Na2PdCrF7 (Imma)

The starting structure is that of Na2NiGaF7 (Imma), with Ga replaced by Cr, and Ni replaced by Pd.

VASP relaxed the atoms and the lattice in PBE+U, with PBE PAW potentials (F, Na_pv, Cr_pv, Pd), a 520 eV cutoff, Gaussian smearing of 0.05 eV, U = 3.7 eV on Cr d and 4×4×4 k-points along the computed cell's own vectors. r2SCAN was run once at that geometry, with no U, from the same starting spins. Its potential for Cr has the 3p shell in the core. The spins are collinear and spin–orbit coupling is left out, so no moment has an orbital part. An atom's moment is the part within a sphere round it, so the atoms' moments needn't add up to the cell's. In a test, such moments on V to Ni lay typically 0.2 to 0.4 μB from measured ordered moments. In a test, a search of spin orders like the one below ended with antiparallel spins for three in four known antiferromagnets, and with parallel ones for seven in eight ferromagnets.

Computing times, on virtual CPUs of a shared Intel Xeon server
Method | k-points | Work | Runs | Total CPU time
PBE+U (VASP) | 4×4×4 | 1 cell of 22 atoms, relaxed | 3 | 6.7 h
r2SCAN (VASP) | 4×4×4 | 1 cell of 22 atoms, fixed geometry | 1 | 2.3 h
A total includes any relaxation, mostly from another method's geometry, and further runs for band edges, spin states, other properties or references, whose cells and meshes can differ.

The PBE+U formation energy is against the pure elements, each relaxed by the same method but with no U on Cr. It includes the fitted corrections of Wang et al. (2021) that the Materials Project uses: −0.462 eV for each F and −1.999 eV for each Cr. In a test on known compounds, such values lay typically 0.05 eV per atom from measured enthalpies, and over 0.18 in one case of ten. It doesn't show whether the crystal is stable against other compounds.

The crystal is orthorhombic, Imma (No. 74), with a = 7.447 Å, b = 10.682 Å, c = 7.737 Å. These and the sites are of the conventional cell, and the computed one has 22 atoms.

Element | Site | Position | Spin moment in PBE+U (μB) | Spin moment in r2SCAN (μB)
F | 4e | 0, 3/4, 0.1065 | −0.18 | 0.09
F | 8h | 0, 0.0786, 0.2700 | 0.00 | 0.01
F | 16j | 0.1959, 0.1153, 0.5461 | −0.07 | −0.03
Na | 4c | 1/4, 1/4, 1/4 | 0.00 | 0.00
Na | 4a | 0, 0, 0 | 0.00 | 0.00
Cr | 4b | 0, 0, 1/2 | 2.88 | 2.84
Pd | 4d | 1/4, 1/4, 3/4 | −1.46 | −0.43

Net spin moment of the 22-atom cell: PBE+U gives 2.00 μB, r2SCAN gives 4.94 μB
Formation energy: PBE+U gives −2.601 eV/atom
Volume: PBE+U gives 13.99 Å³ per atom

In PBE+U the state given has antiparallel spins that don't cancel, and a gap at the computed k-points. Its spins started with sizes of 4 μB on Cr. The crystal was first relaxed from a start with parallel spins, and one other pattern of signs was then tried at that geometry. The first state is the one given. The other had antiparallel spins that cancel, and lay 304 meV per atom of Cr above it. An order that wasn't tried may lie lower. The relaxation kept the symmetry of the atoms and their starting spins. Any distortions of under 0.02 Å were then averaged out. r2SCAN reached another spin state than PBE+U did.